Computed properties of HfZrPtAu3 (Imm2)

HfZrPtAu3 was built from Zr2PtAu3 (P4mm) by replacing 50% of the Zr by Hf in an ordered pattern.

How was it computed?
We optimised the atoms and lattice with plane-wave r2SCAN in our DFT code, keeping the symmetry. For comparison we relaxed it with the hybrid HSE06 (our DFT code) and PBEsol (our DFT code).

Computing times, on virtual CPUs of a shared Intel Xeon server
Method | k-points | One run
r2SCAN (our DFT code) | 6×6×6 | 3.6 min on 2 CPUs
PBEsol (our DFT code) | 6×6×6 | 3.9 min on 1 CPU
mBEEF (VASP) | 6×6×6 | not given
r2SCAN+D3(BJ)-ATM (our DFT code) | 6×6×6 | 2.6 min on 2 CPUs
HISS (our DFT code) | 6×6×6 | 4.1 min on 16 CPUs
HSE06 (our DFT code) | 6×6×6 | 3.5 min on 16 CPUs
One run is the wall time to compute the 12-atom cell from scratch, at fixed geometry with those k-points, plus any analysis of its bands, orbitals and charges, which differs between methods.

HSE06 tends to make a metal's bands too wide and its moments too large, so a GGA is often nearer to measurement. The density of states is a broadened average over interpolated bands, and can be 20% or more from the value at the Fermi level itself.

What does the calculation predict?
Formation energy (eV/atom): r2SCAN gives −0.813, HSE06 gives −0.832, PBEsol gives −0.789
Volume per atom (Å³): r2SCAN gives 18.18, HSE06 gives 18.14, PBEsol gives 17.78
Bulk modulus (GPa): PBEsol gives 185
Density of states within 0.4 eV of E_F (states/eV per atom): r2SCAN gives 0.32, HSE06 gives 0.23, PBEsol gives 0.36
Shear modulus (GPa): PBEsol gives 64
Debye temperature from elasticity (K): PBEsol gives 252

It has no band gap in r2SCAN. It has none in HISS or HSE06 either.

What is known of its stability?
At 0 K, r2SCAN finds no imaginary vibration at the zone centre.

Where are the atoms?
The crystal is orthorhombic (Imm2). Its primitive cell in POSCAR format:
HfZrPtAu3
1.0
-3.5426 3.5426 0
-3.543 -3.543 0
3.5428 0.0002 8.692
Hf Zr Pt Au
2 2 2 6
Direct
0.0001 0.0001 0.0002
0.743 0.243 0.486
0.4997 0.4997 0.9994
0.2435 0.7435 0.4869
0.1661 0.1661 0.3323
0.6677 0.6677 0.3354
0.3306 0.3306 0.6613
0.832 0.832 0.664
0.0804 0.5804 0.1608
0.5813 0.0813 0.1625
0.4151 0.9151 0.8302
0.9139 0.4139 0.8278